Relaxed structures from a DFT study of As on C's site in Si2CN4 (Aea2)

They can include metastable forms and reference structures, such as a clean host or a free molecule. Learned potentials proposed many of the starting structures, and made any amorphous part.

A periodic cell (AsC11N48Si24, charge -1), relaxed in HSE06:
84
Lattice="10.9346 0 0 5.4673 -6.963 -7.2743 5.4673 6.963 -7.2743" pbc="T T T"
C 16.403 -0.001 -14.326
N 19.279 -1.238 -11.873
C 19.123 -0.052 -11.881
C 13.685 0.058 -11.888
N 13.55 1.248 -11.901
N 13.857 -1.128 -11.807
N 18.93 1.132 -11.818
Si 13.146 -4.158 -9.705
Si 7.683 -4.119 -9.685
Si 10.425 -2.831 -9.716
Si 15.874 -2.819 -9.681
Si 11.447 2.82 -9.714
Si 16.927 2.819 -9.68
Si 14.185 4.117 -9.678
Si 8.724 4.152 -9.7
N 10.83 -1.199 -9.524
C 10.936 -0.005 -9.544
N 11.042 1.189 -9.511
N 16.157 -1.174 -9.399
C 16.398 0 -9.432
N 16.637 1.173 -9.409
N 11.64 -3.786 -8.938
N 17.118 -3.74 -8.938
N 8.914 -3.152 -8.946
N 14.373 -3.235 -8.932
N 12.959 3.137 -8.944
N 7.497 3.223 -8.931
N 15.687 3.742 -8.935
N 10.232 3.777 -8.938
Si 11.471 -4.152 -7.264
Si 8.775 -2.764 -7.274
Si 14.185 -2.848 -7.265
Si 7.681 2.848 -7.26
Si 13.097 2.765 -7.268
Si 10.396 4.15 -7.266
Si 6.001 -4.1 -7.233
Si 15.869 4.106 -7.231
N 13.637 -1.261 -7.066
N 8.498 -1.113 -7.068
C 13.529 -0.068 -7.072
C 8.345 0.073 -7.074
N 11.036 -5.77 -7.024
N 13.391 1.12 -7.031
N 8.222 1.264 -7.033
N 10.836 5.768 -7.034
N 5.662 -5.636 -6.761
N 5.286 5.64 -6.762
N 12.999 -3.86 -6.513
N 7.525 -3.637 -6.511
N 10.277 -3.162 -6.51
N 15.721 -3.041 -6.533
N 6.144 3.042 -6.531
N 11.589 3.159 -6.511
N 14.34 3.655 -6.512
N 8.867 3.867 -6.512
Si 7.663 -4.093 -4.87
Si 14.208 4.101 -4.867
Si 13.137 -4.202 -4.831
Si 4.912 -2.796 -4.846
Si 10.417 -2.816 -4.826
Si 6.023 2.791 -4.846
Si 11.45 2.822 -4.826
Si 8.728 4.21 -4.83
N 10.824 -1.19 -4.571
C 10.932 0.005 -4.584
N 11.04 1.199 -4.551
N 5.174 -1.162 -4.5
C 5.47 -0.002 -4.529
N 5.765 1.157 -4.489
N 11.623 -3.804 -4.088
N 6.164 -3.718 -4.092
N 3.417 -3.226 -4.088
N 8.894 -3.155 -4.087
N 7.518 3.226 -4.092
N 12.972 3.167 -4.091
N 4.77 3.71 -4.094
N 10.245 3.815 -4.091
N 2.92 -1.166 -2.208
C 2.783 0.026 -2.218
C 8.15 -0.034 -2.213
N 2.65 1.218 -2.176
N 8.015 1.157 -2.235
N 8.278 -1.225 -2.139
As 10.939 0.003 -0.551

A periodic cell (AsC11N48Si24, charge -2, net moment 1 μB), relaxed in HSE06:
84
Lattice="10.9346 0 0 5.4673 -6.963 -7.2743 5.4673 6.963 -7.2743" pbc="T T T"
C 16.413 -0.006 -14.342
As 20.837 0.132 -14.097
C 19.461 0.002 -12.205
C 13.699 0.053 -11.891
N 13.506 1.233 -11.866
N 19.32 -1.205 -11.844
N 13.933 -1.124 -11.834
N 19.01 1.121 -11.818
Si 7.677 -4.127 -9.689
Si 13.152 -4.145 -9.72
Si 10.42 -2.834 -9.726
Si 15.892 -2.836 -9.686
Si 11.45 2.829 -9.725
Si 16.931 2.806 -9.692
Si 14.205 4.117 -9.693
Si 8.717 4.151 -9.706
N 10.827 -1.198 -9.51
C 10.941 -0.005 -9.548
N 11.07 1.188 -9.529
N 16.201 -1.191 -9.439
C 16.406 -0.01 -9.448
N 16.589 1.173 -9.389
N 12.96 3.159 -8.955
N 11.647 -3.782 -8.949
N 17.111 -3.769 -8.926
N 8.918 -3.17 -8.943
N 14.38 -3.227 -8.941
N 7.504 3.201 -8.945
N 10.231 3.773 -8.945
N 15.702 3.752 -8.944
Si 11.489 -4.153 -7.274
Si 8.773 -2.782 -7.273
Si 14.187 -2.836 -7.272
Si 7.682 2.841 -7.275
Si 13.109 2.781 -7.278
Si 10.4 4.144 -7.274
Si 5.978 -4.134 -7.21
Si 15.879 4.138 -7.23
N 11.048 -5.775 -7.054
N 13.61 -1.253 -7.104
C 13.518 -0.06 -7.103
C 8.348 0.058 -7.081
N 13.391 1.128 -7.059
N 8.235 1.251 -7.067
N 8.489 -1.13 -7.042
N 10.836 5.763 -7.046
N 5.385 5.636 -6.778
N 5.686 -5.636 -6.692
N 13.008 -3.852 -6.525
N 7.523 -3.655 -6.518
N 10.284 -3.174 -6.52
N 15.727 -2.986 -6.543
N 6.149 3.036 -6.549
N 11.596 3.156 -6.522
N 14.347 3.653 -6.524
N 8.877 3.847 -6.521
Si 7.653 -4.105 -4.879
Si 6.029 2.806 -4.862
Si 14.218 4.164 -4.878
Si 13.18 -4.26 -4.839
Si 4.902 -2.774 -4.849
Si 10.433 -2.847 -4.833
Si 11.479 2.815 -4.835
Si 8.749 4.202 -4.843
N 10.814 -1.208 -4.57
C 10.956 -0.017 -4.6
N 11.096 1.175 -4.585
N 5.159 -1.143 -4.462
C 5.482 0.009 -4.529
N 5.811 1.158 -4.529
N 11.641 -3.83 -4.102
N 6.163 -3.696 -4.099
N 3.409 -3.194 -4.096
N 8.906 -3.186 -4.099
N 12.988 3.176 -4.096
N 7.52 3.251 -4.103
N 4.776 3.696 -4.096
N 10.252 3.776 -4.094
C 8.179 -0.022 -2.266
N 8.028 1.167 -2.303
N 2.898 -1.178 -2.166
N 8.307 -1.214 -2.211
C 2.743 0.012 -2.187
N 2.614 1.203 -2.182

A periodic cell (AsC11N48Si24, charge -3), relaxed in HSE06:
84
Lattice="10.9346 0 0 5.4673 -6.963 -7.2743 5.4673 6.963 -7.2743" pbc="T T T"
C 16.356 0.039 -14.306
N 19.282 -1.225 -12.022
C 19.085 -0.05 -11.984
N 18.838 1.118 -11.881
C 13.643 0.004 -11.803
N 13.493 1.196 -11.827
N 13.794 -1.189 -11.717
Si 8.74 4.31 -9.761
Si 7.808 -4.229 -9.731
Si 13.14 -4.2 -9.676
Si 15.929 -2.876 -9.669
Si 10.419 -2.796 -9.717
Si 16.984 2.805 -9.686
Si 11.414 2.875 -9.715
Si 14.206 4.085 -9.666
C 10.914 0.037 -9.518
C 16.507 -0.043 -9.459
N 16.816 1.118 -9.452
N 11.009 1.232 -9.538
N 10.822 -1.157 -9.447
N 16.203 -1.205 -9.428
N 17.187 -3.802 -8.956
N 11.648 -3.737 -8.927
N 14.404 -3.265 -8.934
N 8.914 -3.103 -8.934
N 12.936 3.162 -8.94
N 7.501 3.335 -8.922
N 15.671 3.596 -8.928
N 10.215 3.812 -8.917
Si 11.467 -4.114 -7.265
Si 14.235 -2.862 -7.264
Si 8.749 -2.769 -7.265
Si 13.072 2.766 -7.269
Si 7.67 2.85 -7.269
Si 10.36 4.181 -7.255
Si 6.006 -4.151 -7.25
N 8.278 1.256 -7.181
Si 15.89 4.012 -7.236
N 13.72 -1.252 -7.099
C 13.513 -0.075 -7.107
C 8.317 0.061 -7.089
N 13.256 1.095 -7.088
As 6.417 6.786 -7.121
N 5.5 -5.69 -6.967
N 11.016 -5.732 -7.013
N 8.395 -1.132 -6.968
N 16.116 5.615 -7.037
N 10.767 5.809 -6.983
N 12.998 -3.826 -6.521
N 7.549 -3.73 -6.508
N 10.275 -3.123 -6.505
N 15.763 -3.045 -6.523
N 6.142 2.951 -6.483
N 11.578 3.204 -6.51
N 14.358 3.58 -6.507
N 8.846 3.851 -6.475
Si 14.221 4.102 -4.881
Si 13.145 -4.195 -4.844
Si 7.651 -4.111 -4.845
Si 10.412 -2.812 -4.817
Si 4.908 -2.681 -4.811
Si 5.917 2.612 -4.76
Si 11.463 2.848 -4.827
Si 8.679 4.132 -4.785
C 10.942 0.011 -4.581
N 11.096 1.199 -4.593
N 10.773 -1.178 -4.535
N 5.114 -1.116 -4.387
N 5.406 1.159 -4.246
N 11.626 -3.797 -4.095
N 6.163 -3.696 -4.095
N 3.432 -3.3 -4.097
N 8.902 -3.196 -4.078
N 7.494 3.099 -4.076
N 12.953 3.243 -4.1
N 4.805 3.845 -4.118
N 10.222 3.777 -4.077
C 4.788 0.053 -3.922
C 3.525 0.106 -2.864
N 3.077 1.283 -2.528
N 3.021 -1.023 -2.419
N 8.41 -1.233 -2.161
C 8.195 -0.054 -2.148
N 7.969 1.124 -2.094

A periodic cell (AsC11N48Si24, net moment 1 μB), relaxed in HSE06:
84
Lattice="10.9346 0 0 5.4673 -6.963 -7.2743 5.4673 6.963 -7.2743" pbc="T T T"
C 16.404 -0.001 -14.327
N 19.299 -1.233 -11.903
C 19.129 -0.047 -11.895
C 13.677 0.051 -11.901
N 13.522 1.239 -11.924
N 13.848 -1.134 -11.825
N 18.945 1.137 -11.833
Si 13.15 -4.151 -9.704
Si 7.681 -4.122 -9.687
Si 10.429 -2.828 -9.72
Si 15.863 -2.803 -9.697
Si 11.441 2.819 -9.718
Si 16.939 2.805 -9.697
Si 8.721 4.146 -9.7
Si 14.187 4.12 -9.682
N 10.824 -1.198 -9.514
C 10.937 -0.005 -9.533
N 11.049 1.189 -9.505
N 16.163 -1.172 -9.408
C 16.399 0.001 -9.439
N 16.633 1.174 -9.413
N 8.919 -3.167 -8.952
N 12.953 3.157 -8.951
N 11.641 -3.79 -8.947
N 17.112 -3.721 -8.943
N 14.372 -3.218 -8.934
N 7.498 3.212 -8.934
N 15.692 3.724 -8.942
N 10.231 3.783 -8.946
Si 11.473 -4.156 -7.271
Si 6.008 -3.996 -7.251
Si 8.784 -2.771 -7.281
Si 14.172 -2.826 -7.27
Si 7.696 2.828 -7.267
Si 13.088 2.771 -7.276
Si 10.395 4.154 -7.272
Si 15.861 4.002 -7.249
N 13.63 -1.245 -7.059
N 8.469 -1.132 -7.063
C 13.532 -0.053 -7.073
C 8.34 0.056 -7.077
N 11.037 -5.77 -7.024
N 13.413 1.137 -7.036
N 8.234 1.248 -7.042
N 10.836 5.768 -7.034
N 5.604 -5.578 -6.815
N 5.345 5.579 -6.816
N 13.002 -3.857 -6.522
N 7.528 -3.653 -6.516
N 10.28 -3.163 -6.516
N 15.713 -3.021 -6.524
N 6.153 3.02 -6.524
N 11.588 3.161 -6.516
N 14.338 3.667 -6.516
N 8.865 3.861 -6.521
Si 7.67 -4.092 -4.863
Si 14.202 4.097 -4.861
Si 13.138 -4.197 -4.84
Si 4.907 -2.785 -4.83
Si 10.42 -2.814 -4.835
Si 6.029 2.78 -4.831
Si 11.447 2.818 -4.834
Si 8.73 4.202 -4.839
N 10.822 -1.191 -4.561
C 10.933 0.003 -4.585
N 5.188 -1.164 -4.466
C 5.471 -0.002 -4.5
N 5.754 1.16 -4.46
N 11.043 1.197 -4.544
N 11.624 -3.805 -4.097
N 6.154 -3.739 -4.108
N 3.411 -3.219 -4.09
N 8.896 -3.153 -4.089
N 7.524 3.22 -4.093
N 12.972 3.16 -4.092
N 4.78 3.73 -4.109
N 10.246 3.813 -4.098
N 2.89 -1.174 -2.201
C 2.746 0.016 -2.204
C 8.186 -0.021 -2.202
N 8.05 1.169 -2.217
N 8.356 -1.208 -2.116
N 2.567 1.202 -2.136
As 10.932 0.002 -0.465

A periodic cell (AsC11N48Si24, net moment 1 μB), relaxed in HSE06:
84
Lattice="10.9346 0 0 5.4673 -6.963 -7.2743 5.4673 6.963 -7.2743" pbc="T T T"
C 16.398 0.006 -14.322
N 19.277 -1.221 -11.92
C 13.666 0.034 -11.893
C 19.137 -0.031 -11.901
N 13.533 1.225 -11.925
N 13.812 -1.154 -11.808
N 18.984 1.157 -11.83
Si 13.132 -4.164 -9.699
Si 7.669 -4.112 -9.686
Si 10.417 -2.819 -9.713
Si 15.845 -2.8 -9.694
Si 11.45 2.821 -9.71
Si 16.961 2.795 -9.7
Si 14.203 4.11 -9.681
Si 8.735 4.16 -9.699
N 10.786 -1.188 -9.483
C 10.933 0.002 -9.505
N 11.078 1.191 -9.475
N 16.085 -1.158 -9.396
C 16.405 -0.005 -9.442
N 16.725 1.148 -9.433
N 11.629 -3.779 -8.942
N 17.105 -3.699 -8.942
N 8.91 -3.172 -8.947
N 14.363 -3.243 -8.931
N 7.506 3.236 -8.929
N 12.958 3.172 -8.946
N 15.698 3.683 -8.94
N 10.239 3.784 -8.942
Si 11.463 -4.147 -7.267
Si 5.996 -4.004 -7.255
Si 8.767 -2.775 -7.276
Si 14.166 -2.828 -7.272
Si 7.707 2.825 -7.267
Si 13.097 2.779 -7.274
Si 15.877 3.988 -7.253
Si 10.401 4.158 -7.267
N 13.627 -1.242 -7.075
N 8.415 -1.142 -7.054
C 13.541 -0.047 -7.082
C 8.332 0.051 -7.085
N 8.268 1.247 -7.069
N 11.021 -5.761 -7.02
N 13.434 1.144 -7.042
N 10.838 5.774 -7.029
N 5.574 -5.585 -6.836
N 5.387 5.563 -6.838
N 12.992 -3.848 -6.519
N 7.52 -3.674 -6.515
N 10.27 -3.152 -6.514
N 15.707 -3.024 -6.525
N 6.161 2.999 -6.522
N 11.596 3.167 -6.512
N 14.349 3.675 -6.515
N 8.871 3.858 -6.515
Si 7.67 -4.108 -4.862
Si 14.202 4.112 -4.862
Si 13.145 -4.183 -4.84
Si 4.921 -2.79 -4.833
Si 10.418 -2.813 -4.832
Si 6.014 2.781 -4.826
Si 11.45 2.824 -4.831
Si 8.722 4.189 -4.834
N 10.814 -1.188 -4.552
C 10.931 0.006 -4.582
N 5.269 -1.179 -4.481
C 5.467 0 -4.494
N 11.047 1.2 -4.547
N 5.665 1.179 -4.432
N 6.154 -3.76 -4.106
N 11.629 -3.802 -4.099
N 3.416 -3.196 -4.092
N 8.895 -3.163 -4.088
N 7.521 3.192 -4.093
N 12.974 3.169 -4.091
N 4.783 3.761 -4.108
N 10.243 3.815 -4.097
N 2.944 -1.152 -2.203
C 2.747 0.029 -2.199
C 8.191 -0.032 -2.189
N 7.98 1.146 -2.2
N 8.439 -1.206 -2.105
N 2.51 1.205 -2.123
As 10.937 -0.008 -0.485

A periodic cell (AsC11N48Si24, net moment 1 μB), relaxed in DD-RSH-CAM:
84
Lattice="10.9346 0 0 5.4673 -6.963 -7.2743 5.4673 6.963 -7.2743" pbc="T T T"
C 16.401 0.002 -14.341
N 19.313 -1.208 -11.929
N 13.855 -1.147 -11.866
C 13.668 0.031 -11.92
C 19.135 -0.03 -11.922
N 18.945 1.148 -11.875
N 13.492 1.209 -11.933
Si 13.142 -4.154 -9.684
Si 7.672 -4.116 -9.675
Si 10.419 -2.82 -9.696
Si 15.857 -2.802 -9.684
Si 11.45 2.821 -9.696
Si 16.948 2.801 -9.686
Si 14.2 4.115 -9.672
Si 8.727 4.152 -9.685
N 10.752 -1.177 -9.498
C 10.934 0.001 -9.518
C 16.403 -0.001 -9.474
N 11.115 1.179 -9.496
N 16.696 1.152 -9.457
N 16.108 -1.154 -9.448
N 11.646 -3.759 -8.923
N 17.119 -3.686 -8.919
N 8.923 -3.201 -8.924
N 14.378 -3.239 -8.914
N 7.492 3.237 -8.913
N 12.946 3.2 -8.924
N 15.687 3.683 -8.918
N 10.223 3.761 -8.923
Si 11.474 -4.148 -7.256
Si 8.774 -2.786 -7.261
Si 14.177 -2.818 -7.258
Si 7.693 2.817 -7.256
Si 13.093 2.786 -7.261
Si 10.394 4.152 -7.257
Si 6.008 -3.996 -7.238
Si 15.863 3.992 -7.236
N 13.704 -1.214 -7.082
N 8.469 -1.144 -7.073
C 8.316 0.035 -7.098
C 13.554 -0.035 -7.098
N 13.387 1.142 -7.073
N 8.178 1.216 -7.081
N 10.772 5.785 -7.05
N 11.095 -5.78 -7.044
N 5.623 -5.587 -6.847
N 5.313 5.58 -6.837
N 12.987 -3.809 -6.498
N 7.519 -3.655 -6.488
N 10.262 -3.191 -6.492
N 15.704 -3.051 -6.5
N 6.165 3.042 -6.5
N 11.607 3.196 -6.492
N 14.351 3.652 -6.488
N 8.881 3.813 -6.498
Si 13.145 -4.176 -4.829
Si 7.669 -4.112 -4.843
Si 4.923 -2.789 -4.816
Si 10.416 -2.819 -4.821
Si 6.013 2.788 -4.813
Si 11.452 2.823 -4.821
Si 14.202 4.113 -4.844
Si 8.724 4.178 -4.828
N 10.767 -1.178 -4.587
C 10.934 0.003 -4.611
N 11.1 1.183 -4.582
N 5.239 -1.166 -4.505
C 5.468 0 -4.524
N 5.697 1.167 -4.483
N 11.64 -3.777 -4.075
N 6.164 -3.738 -4.081
N 3.427 -3.216 -4.071
N 8.907 -3.193 -4.068
N 7.509 3.215 -4.07
N 12.963 3.195 -4.07
N 4.771 3.739 -4.082
N 10.23 3.782 -4.075
N 2.944 -1.153 -2.213
N 8.441 -1.189 -2.156
C 2.741 0.021 -2.22
C 8.196 -0.021 -2.217
N 2.5 1.19 -2.165
N 7.987 1.151 -2.214
As 10.938 -0.008 -0.467

A periodic cell (AsC11N48Si24, charge -1), relaxed in DD-RSH-CAM:
84
Lattice="10.9346 0 0 5.4673 -6.963 -7.2743 5.4673 6.963 -7.2743" pbc="T T T"
C 16.402 0 -14.341
N 19.304 -1.214 -11.89
N 13.878 -1.136 -11.858
C 13.677 0.04 -11.91
C 19.128 -0.038 -11.907
N 18.918 1.137 -11.864
N 13.51 1.218 -11.902
Si 13.147 -4.154 -9.687
Si 7.679 -4.119 -9.673
Si 10.421 -2.827 -9.697
Si 15.876 -2.818 -9.672
Si 11.449 2.822 -9.696
Si 16.927 2.818 -9.672
Si 14.19 4.118 -9.67
Si 8.723 4.152 -9.684
N 10.781 -1.184 -9.515
C 10.935 -0.003 -9.537
C 16.401 0 -9.47
N 11.089 1.18 -9.51
N 16.651 1.164 -9.45
N 16.15 -1.164 -9.447
N 11.65 -3.762 -8.919
N 17.126 -3.715 -8.916
N 8.924 -3.184 -8.922
N 14.381 -3.237 -8.915
N 7.489 3.234 -8.915
N 12.947 3.178 -8.921
N 15.678 3.716 -8.915
N 10.221 3.758 -8.919
Si 11.477 -4.148 -7.253
Si 8.77 -2.781 -7.258
Si 14.194 -2.832 -7.253
Si 7.674 2.832 -7.251
Si 13.1 2.781 -7.255
Si 10.392 4.147 -7.253
Si 6.004 -4.095 -7.22
Si 15.866 4.098 -7.219
N 13.713 -1.224 -7.08
N 8.507 -1.126 -7.081
C 8.319 0.048 -7.093
C 13.551 -0.046 -7.091
N 13.37 1.129 -7.063
N 8.15 1.225 -7.067
N 10.776 5.782 -7.051
N 11.093 -5.782 -7.046
N 5.679 -5.638 -6.794
N 5.262 5.641 -6.795
N 12.989 -3.812 -6.494
N 7.52 -3.639 -6.486
N 10.264 -3.191 -6.491
N 15.714 -3.064 -6.507
N 6.153 3.065 -6.506
N 11.604 3.19 -6.491
N 14.348 3.647 -6.487
N 8.88 3.814 -6.494
Si 7.662 -4.111 -4.852
Si 14.208 4.114 -4.851
Si 13.141 -4.186 -4.823
Si 4.919 -2.797 -4.828
Si 10.413 -2.821 -4.817
Si 6.016 2.794 -4.828
Si 11.455 2.824 -4.817
Si 8.726 4.188 -4.823
N 10.77 -1.179 -4.599
C 10.934 0.002 -4.611
N 11.097 1.183 -4.589
N 5.186 -1.157 -4.52
C 5.468 -0.001 -4.545
N 5.75 1.155 -4.515
N 11.637 -3.776 -4.069
N 6.17 -3.715 -4.071
N 3.428 -3.23 -4.068
N 8.905 -3.194 -4.068
N 7.507 3.229 -4.069
N 12.963 3.199 -4.07
N 4.765 3.712 -4.072
N 10.232 3.781 -4.07
N 2.944 -1.158 -2.219
N 8.324 -1.206 -2.191
C 2.775 0.023 -2.236
C 8.159 -0.026 -2.233
N 2.606 1.203 -2.208
N 7.993 1.155 -2.23
As 10.937 0.002 -0.557

A periodic cell (AsC11N48Si24, charge -2, net moment 1 μB), relaxed in DD-RSH-CAM:
84
Lattice="10.9346 0 0 5.4673 -6.963 -7.2743 5.4673 6.963 -7.2743" pbc="T T T"
C 16.411 -0.005 -14.356
As 20.858 0.14 -14.103
C 19.469 0.016 -12.227
N 19.342 -1.188 -11.877
N 13.931 -1.13 -11.874
C 13.692 0.04 -11.916
N 18.999 1.126 -11.86
N 13.492 1.212 -11.886
Si 7.673 -4.125 -9.68
Si 13.153 -4.147 -9.703
Si 10.418 -2.831 -9.709
Si 15.89 -2.829 -9.675
Si 11.452 2.827 -9.707
Si 16.935 2.807 -9.683
Si 14.21 4.118 -9.682
Si 8.717 4.151 -9.693
N 10.787 -1.186 -9.51
N 16.169 -1.176 -9.465
C 10.94 -0.003 -9.543
C 16.404 -0.008 -9.478
N 11.107 1.178 -9.525
N 16.618 1.162 -9.432
N 11.655 -3.762 -8.93
N 17.122 -3.736 -8.908
N 8.928 -3.2 -8.923
N 14.386 -3.237 -8.925
N 7.498 3.214 -8.925
N 12.951 3.191 -8.934
N 15.693 3.721 -8.923
N 10.222 3.756 -8.927
Si 11.491 -4.15 -7.262
Si 8.771 -2.794 -7.261
Si 14.191 -2.828 -7.262
Si 7.675 2.829 -7.262
Si 13.11 2.79 -7.266
Si 10.398 4.143 -7.263
Si 5.985 -4.124 -7.202
Si 15.874 4.122 -7.217
N 11.097 -5.786 -7.072
N 13.682 -1.224 -7.115
N 8.51 -1.135 -7.073
C 8.327 0.04 -7.099
C 13.535 -0.044 -7.122
N 13.363 1.13 -7.093
N 8.166 1.218 -7.082
N 10.783 5.778 -7.065
N 5.35 5.63 -6.806
N 5.709 -5.644 -6.746
N 12.994 -3.808 -6.506
N 7.519 -3.645 -6.493
N 10.271 -3.201 -6.5
N 15.714 -3.024 -6.517
N 6.158 3.054 -6.521
N 11.609 3.186 -6.503
N 14.354 3.632 -6.499
N 8.889 3.804 -6.502
Si 7.658 -4.116 -4.862
Si 14.22 4.174 -4.867
Si 13.183 -4.247 -4.832
Si 4.911 -2.781 -4.832
Si 10.433 -2.844 -4.823
Si 6.022 2.807 -4.842
Si 11.48 2.822 -4.824
Si 8.743 4.187 -4.834
N 10.777 -1.191 -4.605
C 10.953 -0.011 -4.627
N 11.127 1.169 -4.613
N 5.18 -1.143 -4.497
C 5.483 0.007 -4.546
N 5.79 1.156 -4.538
N 11.655 -3.799 -4.082
N 6.17 -3.702 -4.08
N 3.424 -3.204 -4.076
N 8.917 -3.21 -4.079
N 12.979 3.203 -4.078
N 7.512 3.25 -4.081
N 4.772 3.698 -4.076
N 10.24 3.759 -4.074
C 8.188 -0.018 -2.273
N 8.001 1.16 -2.3
N 2.923 -1.168 -2.19
N 8.357 -1.198 -2.235
C 2.734 0.01 -2.208
N 2.567 1.189 -2.208

A periodic cell (AsC11N48Si24, charge -3), relaxed in DD-RSH-CAM:
84
Lattice="10.9346 0 0 5.4673 -6.963 -7.2743 5.4673 6.963 -7.2743" pbc="T T T"
C 16.372 0.023 -14.329
N 19.298 -1.204 -12.007
C 19.085 -0.038 -11.99
N 18.829 1.123 -11.916
N 13.83 -1.18 -11.765
C 13.653 0.003 -11.829
N 13.474 1.184 -11.845
Si 7.806 -4.237 -9.733
Si 13.146 -4.191 -9.668
Si 15.931 -2.872 -9.664
Si 10.418 -2.8 -9.7
Si 16.976 2.808 -9.674
Si 11.427 2.869 -9.698
Si 14.21 4.096 -9.66
Si 8.745 4.291 -9.745
N 10.787 -1.152 -9.454
N 16.205 -1.196 -9.467
C 10.93 0.031 -9.516
C 16.492 -0.037 -9.489
N 16.78 1.121 -9.48
N 11.076 1.213 -9.534
N 17.194 -3.78 -8.942
N 11.66 -3.727 -8.913
N 14.41 -3.261 -8.919
N 8.929 -3.149 -8.916
N 12.936 3.194 -8.92
N 7.496 3.321 -8.906
N 15.668 3.603 -8.913
N 10.209 3.776 -8.902
Si 11.474 -4.123 -7.258
Si 8.751 -2.791 -7.259
Si 14.235 -2.844 -7.254
Si 7.657 2.839 -7.253
Si 13.08 2.779 -7.257
Si 6.006 -4.134 -7.241
N 8.196 1.225 -7.16
Si 15.88 4.022 -7.224
Si 10.361 4.165 -7.249
N 13.765 -1.219 -7.116
C 13.543 -0.053 -7.12
C 8.299 0.04 -7.097
N 13.282 1.109 -7.107
As 6.382 6.788 -7.102
N 11.081 -5.76 -7.041
N 5.517 -5.674 -6.991
N 8.434 -1.142 -7.011
N 16.091 5.622 -7.049
N 10.738 5.806 -7.009
N 12.989 -3.79 -6.503
N 7.538 -3.714 -6.486
N 10.262 -3.168 -6.488
N 15.75 -3.054 -6.501
N 6.139 2.987 -6.462
N 11.589 3.213 -6.495
N 14.354 3.596 -6.486
N 8.858 3.809 -6.463
Si 14.212 4.116 -4.864
Si 13.147 -4.184 -4.833
Si 7.649 -4.114 -4.831
Si 10.413 -2.819 -4.812
Si 4.907 -2.68 -4.793
Si 11.463 2.842 -4.82
Si 8.68 4.124 -4.783
Si 5.9 2.623 -4.746
N 10.751 -1.172 -4.584
C 10.945 0.006 -4.613
N 11.126 1.183 -4.618
N 5.093 -1.109 -4.395
N 5.382 1.165 -4.258
N 11.635 -3.777 -4.076
N 6.169 -3.688 -4.072
N 3.44 -3.311 -4.078
N 8.911 -3.214 -4.064
N 7.478 3.124 -4.058
N 12.942 3.262 -4.088
N 10.211 3.749 -4.061
N 4.784 3.838 -4.093
C 4.772 0.057 -3.938
C 3.508 0.095 -2.875
N 3.022 1.255 -2.554
N 3.063 -1.046 -2.418
N 8.431 -1.214 -2.194
C 8.21 -0.044 -2.177
N 7.98 1.127 -2.132

A periodic cell (AsC11N48Si24, net moment 1 μB), relaxed in DD-RSH-CAM:
84
Lattice="10.9346 0 0 5.4673 -6.963 -7.2743 5.4673 6.963 -7.2743" pbc="T T T"
C 16.403 -0.001 -14.346
N 19.327 -1.213 -11.925
N 13.87 -1.133 -11.866
C 13.671 0.042 -11.923
C 19.133 -0.038 -11.919
N 18.926 1.136 -11.872
N 13.484 1.219 -11.938
Si 7.679 -4.121 -9.676
Si 13.15 -4.148 -9.688
Si 10.426 -2.826 -9.704
Si 15.865 -2.802 -9.687
Si 11.444 2.821 -9.702
Si 16.939 2.804 -9.685
Si 8.721 4.146 -9.685
Si 14.19 4.12 -9.673
N 10.779 -1.184 -9.519
C 10.936 -0.003 -9.536
C 16.401 0.001 -9.471
N 11.093 1.179 -9.513
N 16.144 -1.16 -9.447
N 16.657 1.162 -9.449
N 11.651 -3.764 -8.924
N 17.124 -3.694 -8.923
N 8.929 -3.197 -8.927
N 14.382 -3.229 -8.916
N 7.489 3.226 -8.915
N 12.943 3.191 -8.925
N 15.681 3.696 -8.921
N 10.22 3.76 -8.923
Si 11.481 -4.154 -7.256
Si 8.783 -2.78 -7.263
Si 14.183 -2.817 -7.258
Si 7.686 2.818 -7.256
Si 13.089 2.781 -7.26
Si 10.389 4.152 -7.256
Si 6.012 -3.997 -7.24
Si 15.859 4.001 -7.239
N 13.694 -1.218 -7.081
N 8.492 -1.136 -7.085
C 8.322 0.04 -7.098
C 13.548 -0.039 -7.095
N 13.383 1.138 -7.07
N 8.17 1.219 -7.071
N 10.781 5.781 -7.056
N 11.09 -5.782 -7.049
N 5.631 -5.586 -6.835
N 5.31 5.588 -6.833
N 12.997 -3.816 -6.503
N 7.519 -3.638 -6.493
N 10.269 -3.192 -6.497
N 15.71 -3.05 -6.501
N 6.159 3.05 -6.498
N 11.6 3.192 -6.495
N 14.35 3.646 -6.491
N 8.873 3.817 -6.501
Si 13.14 -4.186 -4.832
Si 7.67 -4.101 -4.849
Si 4.912 -2.786 -4.815
Si 10.418 -2.821 -4.824
Si 6.024 2.783 -4.813
Si 11.451 2.82 -4.822
Si 14.202 4.106 -4.847
Si 8.729 4.191 -4.83
N 10.775 -1.182 -4.592
C 10.933 0.001 -4.614
N 11.091 1.183 -4.581
N 5.185 -1.157 -4.495
C 5.469 -0.002 -4.522
N 5.752 1.153 -4.49
N 11.64 -3.779 -4.074
N 6.165 -3.726 -4.085
N 3.423 -3.232 -4.068
N 8.907 -3.187 -4.069
N 7.513 3.233 -4.071
N 12.963 3.191 -4.071
N 4.771 3.722 -4.087
N 10.232 3.783 -4.077
N 2.919 -1.164 -2.216
N 8.4 -1.192 -2.156
C 2.742 0.014 -2.223
C 8.193 -0.017 -2.222
N 2.528 1.188 -2.168
N 8.02 1.162 -2.226
As 10.932 0 -0.46
